Relaxed structures: TiSi2C3

Hydrostatic pressure was applied to TiSi2C3. The atoms and the lattice relaxed at each pressure.

TiSi2C3 (P3m1), unstable to distortion according to a learned potential, relaxed in PBEsol (VASP):
{"group": "P3m1", "cell": {"a": 2.814, "c": 9.352}, "sites": [["C", "1a", 0, 0, 0.2783], ["C", "1a", 0, 0, 0.4441], ["C", "1b", "1/3", "2/3", 0.2261], ["Si", "1c", "2/3", "1/3", 0.5255], ["Si", "1c", "2/3", "1/3", 0.7769], ["Ti", "1b", "1/3", "2/3", 0.999]]}

TiSi2C3 (P3m1), at 5 GPa, relaxed in PBEsol (VASP):
{"group": "P3m1", "cell": {"a": 2.786, "c": 9.29}, "sites": [["C", "1a", 0, 0, 0.2776], ["C", "1a", 0, 0, 0.4436], ["C", "1b", "1/3", "2/3", 0.2259], ["Si", "1c", "2/3", "1/3", 0.5267], ["Si", "1c", "2/3", "1/3", 0.7773], ["Ti", "1b", "1/3", "2/3", 0.9989]]}

TiSi2C3 (P3m1), at 10 GPa, relaxed in PBEsol (VASP):
{"group": "P3m1", "cell": {"a": 2.76, "c": 9.236}, "sites": [["C", "1a", 0, 0, 0.2769], ["C", "1a", 0, 0, 0.443], ["C", "1b", "1/3", "2/3", 0.2257], ["Si", "1c", "2/3", "1/3", 0.528], ["Si", "1c", "2/3", "1/3", 0.7776], ["Ti", "1b", "1/3", "2/3", 0.9987]]}

TiSi2C3 (P3m1), at 15 GPa, relaxed in PBEsol (VASP):
{"group": "P3m1", "cell": {"a": 2.735, "c": 9.191}, "sites": [["C", "1a", 0, 0, 0.2763], ["C", "1a", 0, 0, 0.4424], ["C", "1b", "1/3", "2/3", 0.2255], ["Si", "1c", "2/3", "1/3", 0.5293], ["Si", "1c", "2/3", "1/3", 0.778], ["Ti", "1b", "1/3", "2/3", 0.9985]]}

TiSi2C3 (P3m1), at 20 GPa, relaxed in PBEsol (VASP):
{"group": "P3m1", "cell": {"a": 2.712, "c": 9.151}, "sites": [["C", "1a", 0, 0, 0.2757], ["C", "1a", 0, 0, 0.4417], ["C", "1b", "1/3", "2/3", 0.2253], ["Si", "1c", "2/3", "1/3", 0.5305], ["Si", "1c", "2/3", "1/3", 0.7784], ["Ti", "1b", "1/3", "2/3", 0.9984]]}
